Relaxed structures: AuGaBrI3

In AuGaBrI3, every Ga atom was replaced by Al, Sc or In. Each began in the structure of AuGaBrI3, and the atoms and the lattice relaxed within its symmetry.

AuGaBrI3 (P1), relaxed in rVV10 (Quantum ESPRESSO):
6
Lattice="5.859 -0.126 -0.0252 -0.1677 6.3855 -0.0341 -2.7814 -3.0185 5.9098" pbc="T T T"
Au 0.064 0.046 0.026
Br 2.029 1.712 1.952
I 4.535 4.871 2.037
Ga 3.359 0.321 3.356
I -0.845 1.976 4.766
I 1.771 -0.919 5.075

AuGaBrI3 (P1), relaxed in LDA (our DFT code):
6
Lattice="5.6974 -0.1139 -0.0219 -0.1538 6.2105 -0.0536 -2.707 -2.9589 5.7445" pbc="T T T"
Au 0.085 0.063 0.092
Br 1.955 1.61 1.858
I 4.414 4.74 1.937
Ga 3.263 0.303 3.264
I -0.835 1.946 4.585
I 1.747 -0.913 4.947

AuGaBrI3 (P1), relaxed in r2SCAN+D3(BJ) (VASP) (doubtful: this method may have relaxed the cell to another structure than the given one):
6
Lattice="6.0233 -0.1598 -0.0307 -0.2052 6.5298 -0.0265 -2.8477 -3.0658 5.839" pbc="T T T"
I 4.592 5.163 2.029
Br 2.053 1.683 2.114
Ga 3.395 0.268 3.359
I -1.023 1.814 4.939
I 1.85 -1.007 5.065
Au -2.756 3.69 5.311

AuGaBrI3 (P1), relaxed in optB88-vdW (CP2K):
6
Lattice="5.9916 -0.1266 -0.0073 -0.1709 6.4439 -0.0398 -2.8269 -3.0513 5.8953" pbc="T T T"
Br 2.109 1.694 1.982
I 4.658 4.956 2.042
Ga 3.458 0.321 3.361
I -0.906 1.969 4.788
I 1.852 -0.93 5.056
Au -2.786 -2.993 5.88

AuAlBrI3 (P1), relaxed in LDA (our DFT code):
6
Lattice="5.8144 -0.1113 -0.0342 -0.1553 6.1538 -0.0591 -2.7755 -2.9382 5.707" pbc="T T T"
Au 0.102 0.053 0.081
Br 2.006 1.624 1.866
I 4.495 4.715 1.923
Al 3.308 0.326 3.219
I -0.874 1.881 4.587
I 1.778 -0.933 4.841

AuAlBrI3 (P1), relaxed in vdW-DF2 (VASP) (doubtful: this method may have relaxed the cell to another structure than the given one):
6
Lattice="6.2432 -0.1064 -0.0532 -0.1477 6.8621 -0.0257 -3.0045 -3.2504 6.0555" pbc="T T T"
I 4.761 5.498 2.13
Br 2.156 1.758 2.227
Al 3.492 0.319 3.468
I -1.085 1.834 5.102
I 1.922 -0.987 5.238
Au -2.806 3.873 5.434

AuAlBrI3 (P1), relaxed in r2SCAN+D3(BJ) (VASP) (doubtful: this method may have relaxed the cell to another structure than the given one):
6
Lattice="6.0795 -0.1808 -0.0356 -0.2285 6.4728 -0.0226 -2.8686 -3.0244 5.8629" pbc="T T T"
I 4.601 5.126 2.062
Br 2.086 1.648 2.156
Al 3.409 0.262 3.379
I -1.047 1.793 4.956
I 1.866 -1.011 5.065
Au -2.785 3.674 5.292

AuAlBrI3 (P1), relaxed in optB88-vdW (CP2K):
6
Lattice="6.0922 -0.149 -0.0022 -0.1981 6.4002 -0.0374 -2.8585 -3.0172 5.8318" pbc="T T T"
Br 2.176 1.681 2.018
I 4.683 4.962 2.049
Al 3.487 0.323 3.329
I -0.953 1.883 4.773
I 1.893 -0.947 4.959
Au -2.765 -2.945 5.754

AuScBrI3 (P1), relaxed in vdW-DF2 (VASP):
6
Lattice="6.5389 -0.1353 -0.0584 -0.1997 6.464 -0.0447 -3.124 -3.0612 6.3165" pbc="T T T"
I 5.063 5.096 2.191
Br 2.204 1.724 2.269
Sc 3.651 0.276 3.69
I 1.845 -1.086 5.442
Au 3.581 3.529 5.44
I -1.042 1.792 5.45

AuScBrI3 (P1), relaxed in r2SCAN+D3(BJ) (VASP):
6
Lattice="6.4835 -0.1414 -0.0169 -0.2155 5.9506 -0.0674 -3.0535 -2.8301 6.1161" pbc="T T T"
I 5.079 4.654 2.139
Br 2.157 1.617 2.194
Sc 3.65 0.287 3.614
I 1.829 -1.076 5.243
Au 3.57 3.202 5.202
I -1.005 1.627 5.396

AuScBrI3 (P1), relaxed in optB88-vdW (CP2K):
6
Lattice="6.5193 -0.1712 -0.0012 -0.2425 6.0029 -0.0681 -3.0435 -2.8418 6.0984" pbc="T T T"
Br 2.182 1.61 2.208
I 5.083 4.676 2.162
Sc 3.678 0.277 3.632
Au 3.6 3.226 5.135
I 1.829 -1.087 5.238
I -0.996 1.628 5.409

AuInBrI3 (P1), held on the lattice of AuGaBrI3, relaxed in rVV10 (Quantum ESPRESSO):
6
Lattice="5.8576 -0.1265 -0.0249 -0.1682 6.3865 -0.0338 -2.7802 -3.0185 5.9099" pbc="T T T"
Br 1.878 1.881 1.909
I 4.65 4.753 1.998
In 3.343 0.327 3.33
I -0.731 2.016 4.857
I 1.652 -1.021 5.121
Au -2.663 -2.966 5.908

AuInBrI3 (P1), held on the lattice of AuGaBrI3, relaxed in LDA (our DFT code):
6
Lattice="5.6961 -0.1114 -0.0245 -0.151 6.2064 -0.053 -2.7103 -2.9576 5.7478" pbc="T T T"
Au 0.12 0.052 0.099
Br 1.818 1.776 1.799
I 4.515 4.612 1.898
In 3.255 0.321 3.246
I -0.713 2.008 4.666
I 1.628 -1.018 4.978

AuInBrI3 (P1), held on the lattice of AuGaBrI3, relaxed in vdW-DF2 (VASP) (doubtful: this method may have relaxed the cell to another structure than the given one):
6
Lattice="6.1988 -0.0864 -0.0585 -0.1227 6.9116 -0.0205 -3.0016 -3.279 6.085" pbc="T T T"
Br 1.974 1.968 2.119
I 4.9 5.368 2.067
In 3.476 0.329 3.44
I -0.95 1.954 5.222
I 1.777 -1.082 5.354
Au -2.781 3.895 5.515

AuInBrI3 (P1), held on the lattice of AuGaBrI3, relaxed in r2SCAN+D3(BJ) (VASP) (doubtful: this method may have relaxed the cell to another structure than the given one):
6
Lattice="6.0205 -0.1231 0.01 -0.1697 6.376 -0.0441 -2.8246 -3.0241 5.7971" pbc="T T T"
Br 1.93 1.828 2.024
I 4.782 4.884 1.978
In 3.42 0.298 3.327
I -0.838 1.819 4.964
I 1.735 -1.067 5.081
Au -2.535 -2.811 5.394

AuInBrI3 (P1), held on the lattice of AuGaBrI3, relaxed in optB88-vdW (CP2K):
6
Lattice="5.9918 -0.1199 -0.0105 -0.164 6.431 -0.045 -2.8335 -3.0531 5.9098" pbc="T T T"
Br 1.947 1.868 1.925
I 4.77 4.833 2
In 3.425 0.34 3.339
I -0.781 1.998 4.877
I 1.737 -1.045 5.108
Au -2.72 -2.997 5.892
